Relaxed structures: CuPt2NiAl4

In CuPt2NiAl4, every Ni atom was replaced by Co, Ag or Ir. Each began in the structure of CuPt2NiAl4, and the atoms and the lattice relaxed within its symmetry.

CuPt2CoAl4 (Cmmm), relaxed in PBEsol (VASP):
{"group": "Cmmm", "cell": {"a": 6.429, "b": 11.701, "c": 2.822}, "sites": [["Al", "8p", 0.2272, 0.1184, 0], ["Co", "2d", 0, 0, 0.5], ["Cu", "2c", 0, 0.5, 0.5], ["Pt", "4j", 0, 0.2665, 0.5]]}

CuPt2AgAl4 (Cmmm), relaxed in PBEsol (VASP):
{"group": "Cmmm", "cell": {"a": 6.614, "b": 11.771, "c": 2.952}, "sites": [["Ag", "2d", 0, 0, 0.5], ["Al", "8p", 0.23, 0.3731, 0], ["Cu", "2c", 0, 0.5, 0.5], ["Pt", "4j", 0, 0.2424, 0.5]]}

CuPt2IrAl4 (Cmmm), relaxed in PBEsol (VASP):
{"group": "Cmmm", "cell": {"a": 6.245, "b": 12.036, "c": 2.929}, "sites": [["Al", "8p", 0.2483, 0.379, 0], ["Cu", "2c", 0, 0.5, 0.5], ["Ir", "2d", 0, 0, 0.5], ["Pt", "4j", 0, 0.2514, 0.5]]}

CuPt2AgAl4 (Cmmm), held on the lattice of CuPt2NiAl4, relaxed in r2SCAN (VASP):
{"group": "Cmmm", "cell": {"a": 6.063, "b": 11.738, "c": 3.006}, "sites": [["Ag", "2d", 0, 0, 0.5], ["Al", "8p", 0.2352, 0.375, 0], ["Cu", "2c", 0, 0.5, 0.5], ["Pt", "4j", 0, 0.2468, 0.5]]}

CuPt2AgAl4 (Cmmm), held on the lattice of CuPt2NiAl4, relaxed in PBEsol (VASP):
{"group": "Cmmm", "cell": {"a": 6.058, "b": 11.708, "c": 3.008}, "sites": [["Ag", "2d", 0, 0, 0.5], ["Al", "8p", 0.2359, 0.3752, 0], ["Cu", "2c", 0, 0.5, 0.5], ["Pt", "4j", 0, 0.2467, 0.5]]}
